Relaxed structures: La4InGe

In La4InGe, one La atom in 16 (next to 2 Ge and 1 In) was replaced by K or Ba. All runs used one cell of 24 atoms, in which the atoms and the lattice relaxed.

La4InGe (P21/m), relaxed in r2SCAN:
{"group": "P2_1/m", "cell": {"a": 6.016, "b": 7.128, "c": 9.053, "beta": 100.55}, "sites": [["Ge", "2e", 0.3462, 0.25, 0.0453], ["In", "2e", 0.2275, 0.75, 0.416], ["La", "2e", 0.1558, 0.75, 0.0424], ["La", "2e", 0.1846, 0.25, 0.3716], ["La", "4f", 0.343, 0.0205, 0.7411]]}

La4InGe (P21/m), relaxed in PBEsol:
{"group": "P2_1/m", "cell": {"a": 5.883, "b": 6.959, "c": 8.927, "beta": 100.87}, "sites": [["Ge", "2e", 0.3456, 0.25, 0.0486], ["In", "2e", 0.227, 0.75, 0.4167], ["La", "2e", 0.1625, 0.75, 0.0437], ["La", "2e", 0.1929, 0.25, 0.3705], ["La", "4f", 0.335, 0.0255, 0.7396]]}

K substituting for La (next to 2 Ge and 1 In) in La4InGe (P21/m), 1 in 16, relaxed in r2SCAN:
24
Lattice="-6.0388 7.1892 -0.038 -6.0388 -7.1892 -0.038 4.4374 0 8.9228" pbc="T T T"
K -5.197 -5.392 0.397
Ge -10.067 -1.88 0.366
Ge -4.028 -1.715 0.404
La -5.126 1.797 0.393
La -2.535 -3.698 2.214
La -8.574 0.104 2.176
La -2.427 0.141 2.261
La -2.427 3.454 2.261
La -5.51 -1.717 3.315
La -5.51 5.311 3.315
In -5.323 1.797 3.723
In -5.288 -5.392 3.761
In -2.327 -1.809 5.166
In -2.327 5.404 5.166
La -2.246 -5.392 5.506
La -2.118 1.797 5.539
La -5.169 -3.441 6.573
La 0.87 -0.153 6.611
La -5.121 -0.133 6.612
La -5.121 3.728 6.612
Ge -3.557 1.797 8.432
Ge 2.377 1.797 8.411
La -2.466 -1.673 8.474
La -2.466 5.268 8.474

K substituting for La (next to 2 Ge and 1 In) in La4InGe (P21/m), 1 in 16, relaxed in PBEsol:
24
Lattice="-5.9032 7.0082 -0.0205 -5.9032 -7.0082 -0.0205 4.3127 0 8.7844" pbc="T T T"
K -5.054 -5.256 0.395
Ge -9.851 -1.854 0.415
Ge -3.947 -1.65 0.435
La -4.985 1.752 0.42
La -2.439 -3.637 2.21
La -8.343 0.133 2.189
La -2.343 0.185 2.26
La -2.343 3.319 2.26
La -5.334 -1.711 3.277
La -5.334 5.215 3.277
In -5.195 -5.256 3.708
In -5.221 1.752 3.684
In -2.272 -1.763 5.102
In -2.272 5.267 5.102
La -2.228 -5.256 5.422
La -2.142 1.752 5.467
La -5.113 -3.328 6.481
La -5.076 -0.183 6.512
La 0.79 -0.176 6.502
La -5.076 3.687 6.512
Ge -3.496 1.752 8.293
Ge 2.311 1.752 8.268
La -2.48 -1.653 8.365
La -2.48 5.157 8.365

Ba substituting for La (next to 2 Ge and 1 In) in La4InGe (P21/m), 1 in 16, relaxed in r2SCAN:
24
Lattice="-6.0835 7.1714 -0.0219 -6.0835 -7.1714 -0.0219 4.4448 0 8.9247" pbc="T T T"
Ba -5.216 -5.379 0.374
Ge -10.146 -1.8 0.376
Ge -4.062 -1.786 0.398
La -5.187 1.793 0.391
La -2.514 -3.694 2.286
La -8.597 0.108 2.265
La -2.54 0.115 2.276
La -2.54 3.47 2.276
La -5.585 -1.762 3.307
La -5.585 5.348 3.307
In -5.39 1.793 3.716
In -5.341 -5.379 3.79
In -2.347 -1.797 5.19
In -2.347 5.383 5.19
La -2.221 -5.379 5.535
La -2.109 1.793 5.566
La -5.198 -3.424 6.616
La 0.886 -0.162 6.638
La -5.173 -0.135 6.574
La -5.173 3.72 6.574
Ge -3.589 1.793 8.442
La -2.507 -1.604 8.51
Ge 2.321 1.793 8.464
La -2.507 5.189 8.51

Ba substituting for La (next to 2 Ge and 1 In) in La4InGe (P21/m), 1 in 16, relaxed in PBEsol:
24
Lattice="-5.9332 7.002 0.0111 -5.9332 -7.002 0.0111 4.2871 0 8.7628" pbc="T T T"
Ba -5.052 -5.251 0.371
Ge -9.897 -1.782 0.448
Ge -3.964 -1.719 0.437
La -5.022 1.75 0.438
La -2.437 -3.652 2.285
La -8.371 0.151 2.297
La -2.431 0.161 2.279
La -2.431 3.34 2.279
La -5.402 -1.727 3.277
La -5.402 5.228 3.277
In -5.258 -5.251 3.735
In -5.283 1.75 3.693
In -2.3 -1.761 5.127
In -2.3 5.262 5.127
La -2.238 -5.251 5.473
La -2.156 1.75 5.496
La -5.162 -3.316 6.514
La -5.12 -0.185 6.486
La 0.771 -0.184 6.503
La -5.12 3.686 6.486
Ge -3.534 1.75 8.309
Ge 2.229 1.75 8.293
La -2.535 -1.576 8.396
La -2.535 5.077 8.396
